Crystal record: CaMgIn2I6 (Pm)

This crystal was built from CaTlI3 (P21/m) by replacing 50% of the Ca by Mg in an ordered pattern, then replacing Tl by In.

Method
We optimised the atoms and lattice with plane-wave r2SCAN+rVV10 in our DFT code, keeping the symmetry. We then ran the hybrid HSE06 (VASP) on the result. For comparison we relaxed it with rVV10 (our DFT code).

Computing times, on virtual CPUs of a shared AMD EPYC server
Method | k-points | One run
r2SCAN+rVV10 (our DFT code) | 3×5×3 | 52 s on 2 CPUs
r2SCAN+rVV10 (VASP) | 3×5×3 | not given
rVV10 (our DFT code) | 3×5×3 | 57 s on 1 CPU
mBJ (VASP) | 3×5×3 | not given
MVS (VASP) | 3×5×3 | not given
HSE06 (VASP) | 2×3×2 | not given
HISS (our DFT code) | 2×3×2 | 60 s on 2 CPUs
One run is the wall time to compute the 10-atom cell from scratch, at fixed geometry with those k-points, plus any analysis of its bands, orbitals and charges, which differs between methods.

Spin-orbit coupling is left out of the properties listed below, though the crystal holds I. The formation energy's elemental references include the I2 molecule.

Properties
Property | Method and value
Band gap (eV) | r2SCAN+rVV10 gives 2.64, HSE06 gives 2.98, rVV10 gives 2.18
Formation energy (eV/atom) | r2SCAN+rVV10 gives −1.322, rVV10 gives −1.293
Volume per atom (Å³) | r2SCAN+rVV10 gives 38.87, rVV10 gives 39.27
Bulk modulus (GPa) | rVV10 gives 17
Harmonic-mean electron mass (m_e) | rVV10 gives 0.561
Harmonic-mean hole mass (m_e) | r2SCAN+rVV10 gives 0.60, rVV10 gives 0.54

In r2SCAN+rVV10 the gap is indirect; the valence edge is mainly I p and In s; the conduction edge is mainly In p and Mg s. mBJ in the program VASP disagrees on the harmonic-mean hole mass, giving 0.81 m_e.

Stability
At 0 K, r2SCAN+rVV10 finds no imaginary vibration at the zone centre.

Structure
The crystal is monoclinic (Pm). Its primitive cell in fractional coordinates:
a, b, c = 9.737, 4.424, 9.102 Å; α, β, γ = 90°, 97.62°, 90°
Mg 0.3504 0.75 0.836
Ca 0.6451 0.25 0.1559
I 0.0612 0.75 0.7217
I 0.9519 0.25 0.2949
I 0.5975 0.75 0.3776
I 0.395 0.25 0.6375
I 0.6627 0.75 0.9167
I 0.3208 0.25 0.0547
In 0.2013 0.75 0.3874
In 0.814 0.25 0.6176